Relaxed structures: HfTiO4

In HfTiO4, a fraction x of the Ti atoms was replaced by Sn. Every composition used one cell of 12 atoms with 2 of these sites, and the atoms and the lattice relaxed.

HfSnO4 (P2/c), relaxed in PBE (Quantum ESPRESSO):
{"group": "P2/c", "cell": {"a": 5.694, "b": 5.692, "c": 6.032, "beta": 118.57}, "sites": [["Hf", "2e", 0, 0.12, 0.25], ["O", "4g", 0.1997, 0.1275, 0.6526], ["O", "4g", 0.2993, 0.3719, 0.3486], ["Sn", "2f", 0.5, 0.3795, 0.75]]}
